Relaxed structures: AlIn3As4

In AlIn3As4, one Al atom in 4 was replaced by Zn or Cd. All runs used one cell of 32 atoms, in which the atoms and the lattice relaxed.

Zn substituting for Al in AlIn3As4 (P-43m), 1 in 4, relaxed in PBE:
{"group": "I-43m", "cell": {"a": 12.125}, "sites": [["Al", "6b", 0, 0, 0.5], ["As", "8c", 0.1193, 0.1193, 0.8807], ["As", "24g", 0.119, 0.119, 0.3795], ["In", "24g", 0.0024, 0.2497, 0.7503], ["Zn", "2a", 0, 0, 0]]}

Cd substituting for Al in AlIn3As4 (P-43m), 1 in 4, relaxed in PBE:
{"group": "I-43m", "cell": {"a": 12.185}, "sites": [["Al", "6b", 0, 0, 0.5], ["As", "8c", 0.1261, 0.1261, 0.8739], ["As", "24g", 0.118, 0.118, 0.379], ["Cd", "2a", 0, 0, 0], ["In", "24g", 0.0024, 0.2519, 0.7481]]}
